Relaxed structures: Au2AgZn

In Au2AgZn at 6 GPa, every Au atom was replaced by Li, Ni or Pt. Each began in the structure of Au2AgZn, and the atoms and the lattice relaxed at 6 GPa within its symmetry.

Au2AgZn (P4/mmm), at 6 GPa, relaxed in PBEsol (GPAW) (doubtful: two programs disagree under PBEsol):
{"group": "P4/mmm", "cell": {"a": 2.959, "c": 7.115}, "sites": [["Ag", "1c", 0.5, 0.5, 0], ["Au", "2g", 0, 0, 0.2705], ["Zn", "1d", 0.5, 0.5, 0.5]]}

Au2AgZn (P4/mmm), at 6 GPa, relaxed in AM05 (VASP):
{"group": "P4/mmm", "cell": {"a": 2.924, "c": 7.206}, "sites": [["Ag", "1c", 0.5, 0.5, 0], ["Au", "2g", 0, 0, 0.2697], ["Zn", "1d", 0.5, 0.5, 0.5]]}

Au2AgZn (P4/mmm), at 6 GPa, relaxed in SOGGA (VASP):
{"group": "P4/mmm", "cell": {"a": 2.867, "c": 7.421}, "sites": [["Ag", "1c", 0.5, 0.5, 0], ["Au", "2g", 0, 0, 0.2678], ["Zn", "1d", 0.5, 0.5, 0.5]]}

Au2AgZn (P4/mmm), at 6 GPa, relaxed in r2SCAN+rVV10 (our DFT code):
{"group": "P4/mmm", "cell": {"a": 2.956, "c": 7.144}, "sites": [["Ag", "1c", 0.5, 0.5, 0], ["Au", "2g", 0, 0, 0.2716], ["Zn", "1d", 0.5, 0.5, 0.5]]}

Au2AgZn (P4/mmm), at 6 GPa, relaxed in vdW-DF2 (SIESTA):
{"group": "P4/mmm", "cell": {"a": 3.136, "c": 7.29}, "sites": [["Ag", "1c", 0.5, 0.5, 0], ["Au", "2g", 0, 0, 0.2731], ["Zn", "1d", 0.5, 0.5, 0.5]]}

Li2AgZn (P4/mmm), at 6 GPa, relaxed in r2SCAN (our DFT code):
{"group": "P4/mmm", "cell": {"a": 3.097, "c": 5.588}, "sites": [["Ag", "1c", 0.5, 0.5, 0], ["Li", "2g", 0, 0, 0.2549], ["Zn", "1d", 0.5, 0.5, 0.5]]}

Li2AgZn (P4/mmm), at 6 GPa, relaxed in PBEsol (GPAW):
{"group": "P4/mmm", "cell": {"a": 3.09, "c": 5.559}, "sites": [["Ag", "1c", 0.5, 0.5, 0], ["Li", "2g", 0, 0, 0.2537], ["Zn", "1d", 0.5, 0.5, 0.5]]}

Li2AgZn (P4/mmm), at 6 GPa, relaxed in SOGGA (VASP):
{"group": "P4/mmm", "cell": {"a": 3.061, "c": 5.539}, "sites": [["Ag", "1c", 0.5, 0.5, 0], ["Li", "2g", 0, 0, 0.254], ["Zn", "1d", 0.5, 0.5, 0.5]]}

Li2AgZn (P4/mmm), at 6 GPa, relaxed in r2SCAN+rVV10 (our DFT code):
{"group": "P4/mmm", "cell": {"a": 3.082, "c": 5.57}, "sites": [["Ag", "1c", 0.5, 0.5, 0], ["Li", "2g", 0, 0, 0.255], ["Zn", "1d", 0.5, 0.5, 0.5]]}

Li2AgZn (P4/mmm), at 6 GPa, relaxed in HSE06 (our DFT code):
{"group": "P4/mmm", "cell": {"a": 3.111, "c": 5.691}, "sites": [["Ag", "1c", 0.5, 0.5, 0], ["Li", "2g", 0, 0, 0.2538], ["Zn", "1d", 0.5, 0.5, 0.5]]}

Li2AgZn (P4/mmm), at 6 GPa, relaxed in HISS (our DFT code):
{"group": "P4/mmm", "cell": {"a": 3.121, "c": 5.687}, "sites": [["Ag", "1c", 0.5, 0.5, 0], ["Li", "2g", 0, 0, 0.2547], ["Zn", "1d", 0.5, 0.5, 0.5]]}

Li2AgZn (P4/mmm), at 6 GPa, relaxed in vdW-DF2 (SIESTA) (doubtful: it relaxed to a cell whose proportions differ from the given one's by over 8%):
{"group": "P4/mmm", "cell": {"a": 3.05, "c": 6.23}, "sites": [["Ag", "1c", 0.5, 0.5, 0], ["Li", "2g", 0, 0, 0.2595], ["Zn", "1d", 0.5, 0.5, 0.5]]}

Ni2AgZn (P4/mmm), at 6 GPa, relaxed in r2SCAN (our DFT code) (doubtful: two programs disagree under PBEsol):
{"group": "P4/mmm", "cell": {"a": 2.81, "c": 6.179}, "sites": [["Ag", "1c", 0.5, 0.5, 0], ["Ni", "2g", 0, 0, 0.2782], ["Zn", "1d", 0.5, 0.5, 0.5]]}

Ni2AgZn (P4/mmm), at 6 GPa, relaxed in PBEsol (GPAW) (doubtful: two programs disagree under PBEsol):
{"group": "P4/mmm", "cell": {"a": 2.772, "c": 6.274}, "sites": [["Ag", "1c", 0.5, 0.5, 0], ["Ni", "2g", 0, 0, 0.2756], ["Zn", "1d", 0.5, 0.5, 0.5]]}

Ni2AgZn (P4/mmm), at 6 GPa, relaxed in SOGGA (VASP):
{"group": "P4/mmm", "cell": {"a": 2.771, "c": 6.22}, "sites": [["Ag", "1c", 0.5, 0.5, 0], ["Ni", "2g", 0, 0, 0.2749], ["Zn", "1d", 0.5, 0.5, 0.5]]}

Ni2AgZn (P4/mmm), at 6 GPa, relaxed in r2SCAN+rVV10 (our DFT code):
{"group": "P4/mmm", "cell": {"a": 2.798, "c": 6.161}, "sites": [["Ag", "1c", 0.5, 0.5, 0], ["Ni", "2g", 0, 0, 0.2777], ["Zn", "1d", 0.5, 0.5, 0.5]]}

Ni2AgZn (P4/mmm), at 6 GPa, relaxed in HSE06 (our DFT code):
{"group": "P4/mmm", "cell": {"a": 2.865, "c": 6.034}, "sites": [["Ag", "1c", 0.5, 0.5, 0], ["Ni", "2g", 0, 0, 0.279], ["Zn", "1d", 0.5, 0.5, 0.5]]}

Ni2AgZn (P4/mmm), at 6 GPa, relaxed in HISS (our DFT code):
{"group": "P4/mmm", "cell": {"a": 2.856, "c": 6.025}, "sites": [["Ag", "1c", 0.5, 0.5, 0], ["Ni", "2g", 0, 0, 0.2803], ["Zn", "1d", 0.5, 0.5, 0.5]]}

Ni2AgZn (P4/mmm), at 6 GPa, relaxed in vdW-DF2 (SIESTA):
{"group": "P4/mmm", "cell": {"a": 2.954, "c": 6.267}, "sites": [["Ag", "1c", 0.5, 0.5, 0], ["Ni", "2g", 0, 0, 0.2813], ["Zn", "1d", 0.5, 0.5, 0.5]]}

Pt2AgZn (P4/mmm), at 6 GPa, relaxed in r2SCAN (our DFT code) (doubtful: two programs disagree under PBEsol):
{"group": "P4/mmm", "cell": {"a": 2.811, "c": 7.442}, "sites": [["Ag", "1c", 0.5, 0.5, 0], ["Pt", "2g", 0, 0, 0.2731], ["Zn", "1d", 0.5, 0.5, 0.5]]}

Pt2AgZn (P4/mmm), at 6 GPa, relaxed in PBEsol (GPAW) (doubtful: two programs disagree under PBEsol):
{"group": "P4/mmm", "cell": {"a": 2.796, "c": 7.384}, "sites": [["Ag", "1c", 0.5, 0.5, 0], ["Pt", "2g", 0, 0, 0.271], ["Zn", "1d", 0.5, 0.5, 0.5]]}

Pt2AgZn (P4/mmm), at 6 GPa, relaxed in AM05 (VASP):
{"group": "P4/mmm", "cell": {"a": 2.788, "c": 7.393}, "sites": [["Ag", "1c", 0.5, 0.5, 0], ["Pt", "2g", 0, 0, 0.2706], ["Zn", "1d", 0.5, 0.5, 0.5]]}

Pt2AgZn (P4/mmm), at 6 GPa, relaxed in SOGGA (VASP):
{"group": "P4/mmm", "cell": {"a": 2.782, "c": 7.372}, "sites": [["Ag", "1c", 0.5, 0.5, 0], ["Pt", "2g", 0, 0, 0.2702], ["Zn", "1d", 0.5, 0.5, 0.5]]}

Pt2AgZn (P4/mmm), at 6 GPa, relaxed in r2SCAN+rVV10 (our DFT code):
{"group": "P4/mmm", "cell": {"a": 2.8, "c": 7.406}, "sites": [["Ag", "1c", 0.5, 0.5, 0], ["Pt", "2g", 0, 0, 0.2726], ["Zn", "1d", 0.5, 0.5, 0.5]]}

Pt2AgZn (P4/mmm), at 6 GPa, relaxed in HSE06 (our DFT code):
{"group": "P4/mmm", "cell": {"a": 2.816, "c": 7.452}, "sites": [["Ag", "1c", 0.5, 0.5, 0], ["Pt", "2g", 0, 0, 0.2729], ["Zn", "1d", 0.5, 0.5, 0.5]]}

Pt2AgZn (P4/mmm), at 6 GPa, relaxed in HISS (our DFT code):
{"group": "P4/mmm", "cell": {"a": 2.812, "c": 7.432}, "sites": [["Ag", "1c", 0.5, 0.5, 0], ["Pt", "2g", 0, 0, 0.2739], ["Zn", "1d", 0.5, 0.5, 0.5]]}

Pt2AgZn (P4/mmm), at 6 GPa, relaxed in vdW-DF2 (SIESTA):
{"group": "P4/mmm", "cell": {"a": 2.93, "c": 7.722}, "sites": [["Ag", "1c", 0.5, 0.5, 0], ["Pt", "2g", 0, 0, 0.2749], ["Zn", "1d", 0.5, 0.5, 0.5]]}
